Relaxed structures: K3TaNb2O9

A uniaxial stress strained K3TaNb2O9 along [110]. Positive strain is tensile. The atoms and the rest of the lattice relaxed, so that the only stress is the imposed one.

K3TaNb2O9 (P4mm), +1% uniaxial strain along [110], relaxed in PBEsol (VASP):
{"group": "Cmm2", "cell": {"a": 5.606, "b": 5.683, "c": 12.05}, "sites": [["K", "2b", 0, 0.5, 0.1645], ["K", "2b", 0, 0.5, 0.4973], ["K", "2b", 0, 0.5, 0.8325], ["Nb", "2a", 0, 0, 0.0019], ["Nb", "2a", 0, 0, 0.3351], ["O", "2a", 0, 0, 0.1592], ["O", "2a", 0, 0, 0.4924], ["O", "2a", 0, 0, 0.8261], ["O", "4c", 0.25, 0.25, 0.3263], ["O", "4c", 0.25, 0.25, 0.6591], ["O", "4c", 0.25, 0.25, 0.9934], ["Ta", "2a", 0, 0, 0.6681]]}

K3TaNb2O9 (P4mm), +2% uniaxial strain along [110], relaxed in PBEsol (VASP):
{"group": "Cmm2", "cell": {"a": 5.586, "b": 5.739, "c": 12.019}, "sites": [["K", "2b", 0, 0.5, 0.1642], ["K", "2b", 0, 0.5, 0.497], ["K", "2b", 0, 0.5, 0.8322], ["Nb", "2a", 0, 0, 0.0013], ["Nb", "2a", 0, 0, 0.3345], ["O", "2a", 0, 0, 0.1595], ["O", "2a", 0, 0, 0.4926], ["O", "2a", 0, 0, 0.8264], ["O", "4c", 0.25, 0.25, 0.3266], ["O", "4c", 0.25, 0.25, 0.6594], ["O", "4c", 0.25, 0.25, 0.9937], ["Ta", "2a", 0, 0, 0.6675]]}

K3TaNb2O9 (P4mm), +3% uniaxial strain along [110], relaxed in PBEsol (VASP):
{"group": "Cmm2", "cell": {"a": 5.567, "b": 5.795, "c": 11.99}, "sites": [["K", "2b", 0, 0.5, 0.164], ["K", "2b", 0, 0.5, 0.4967], ["K", "2b", 0, 0.5, 0.832], ["Nb", "2a", 0, 0, 0.0007], ["Nb", "2a", 0, 0, 0.3338], ["O", "2a", 0, 0, 0.1598], ["O", "2a", 0, 0, 0.4929], ["O", "2a", 0, 0, 0.8267], ["O", "4c", 0.25, 0.25, 0.3269], ["O", "4c", 0.25, 0.25, 0.6598], ["O", "4c", 0.25, 0.25, 0.994], ["Ta", "2a", 0, 0, 0.6669]]}

K3TaNb2O9 (P4mm), +3% uniaxial strain along [110], other dimensions held, relaxed in PBEsol (VASP):
{"group": "Cmm2", "cell": {"a": 5.626, "b": 5.795, "c": 12.084}, "sites": [["K", "2b", 0, 0.5, 0.1645], ["K", "2b", 0, 0.5, 0.4974], ["K", "2b", 0, 0.5, 0.8325], ["Nb", "2a", 0, 0, 0.0019], ["Nb", "2a", 0, 0, 0.335], ["O", "2a", 0, 0, 0.1586], ["O", "2a", 0, 0, 0.4919], ["O", "2a", 0, 0, 0.8255], ["O", "4c", 0.25, 0.25, 0.3267], ["O", "4c", 0.25, 0.25, 0.6593], ["O", "4c", 0.25, 0.25, 0.9937], ["Ta", "2a", 0, 0, 0.668]]}
